CsPtCoF5 (Imma)

The starting structure is that of CsPdNiF5 (Imma), with Ni replaced by Co, and Pd replaced by Pt.

VASP relaxed the atoms and the lattice in PBE+U, with PBE PAW potentials (F, Co, Cs_sv, Pt), a 520 eV cutoff, Gaussian smearing of 0.05 eV, U = 3.32 eV on Co d and 4×4×4 k-points along the computed cell's own vectors. r2SCAN was run once at that geometry, with no U, from the same starting spins. The spins are collinear and spin–orbit coupling is left out, so no moment has an orbital part. An atom's moment is the part within a sphere round it, so the atoms' moments needn't add up to the cell's. In a test, such moments on V to Ni lay typically 0.2 to 0.4 μB from measured ordered moments. In a test, a search of spin orders like the one below ended with antiparallel spins for three in four known antiferromagnets, and with parallel ones for seven in eight ferromagnets.

Computing times, on virtual CPUs of a shared Intel Xeon server
Method | k-points | Work | Runs | Total CPU time
PBE+U (VASP) | 4×4×4 | 1 cell of 16 atoms, relaxed | 6 | 3.9 h
r2SCAN (VASP) | 4×4×4 | 1 cell of 16 atoms, fixed geometry | 1 | 96 min
A total includes any relaxation, mostly from another method's geometry, and further runs for band edges, spin states, other properties or references, whose cells and meshes can differ.

The PBE+U formation energy is against the pure elements, each relaxed by the same method but with no U on Co. It includes the fitted corrections of Wang et al. (2021) that the Materials Project uses: −0.462 eV for each F and −1.638 eV for each Co. In a test on known compounds, such values lay typically 0.05 eV per atom from measured enthalpies, and over 0.18 in one case of ten. It doesn't show whether the crystal is stable against other compounds.

Property | Method and value
Net spin moment of the 16-atom cell | PBE+U gives 0.00 μB, r2SCAN gives 0.00 μB
Formation energy | PBE+U gives −2.188 eV/atom
Volume | PBE+U gives 17.44 Å³ per atom

In PBE+U the state given has antiparallel spins that cancel, and a gap at the computed k-points. Its spins started with sizes of 4 μB on Co. The crystal was first relaxed from a start with parallel spins, and one other pattern of signs was then tried at that geometry. That lay 6 meV per atom of Co below the first state, so it was relaxed in its turn and is the one given. The first had parallel spins, with a net moment of 6.00 μB for this cell. So small a difference leaves the true order open. The relaxation kept the symmetry of the atoms and their starting spins. Any distortions of under 0.02 Å were then averaged out.

The crystal is orthorhombic (Imma). Its 16-atom cell in extended XYZ format, in Å:
16
Lattice="-3.4009 3.8233 5.364 3.4009 -3.8233 5.364 3.4009 3.8233 -5.364" pbc="T T T"
F 1.84 4.295 4.078
F 5.241 -0.472 1.286
F 1.561 4.295 1.286
F 1.561 3.351 -1.286
F 1.561 -0.472 1.286
F -1.84 4.295 4.078
F 0 1.912 0.714
F 3.401 1.912 4.65
F 1.84 0.472 6.65
F 1.84 -0.472 4.078
Co 0 3.823 0
Co 0 0 0
Cs 3.401 1.912 1.213
Cs 0 1.912 4.151
Pt 1.7 1.912 -2.682
Pt 1.7 -1.912 2.682

Spin moments in μB, in the same order of atoms:
PBE+U: −0.02 −0.02 0.02 0.02 −0.02 −0.02 0.00 0.00 0.02 0.02 2.78 −2.78 0.00 0.00 0.00 0.00
r2SCAN: −0.03 −0.03 0.03 0.03 −0.03 −0.03 0.00 0.00 0.03 0.03 2.75 −2.75 0.00 0.00 0.00 0.00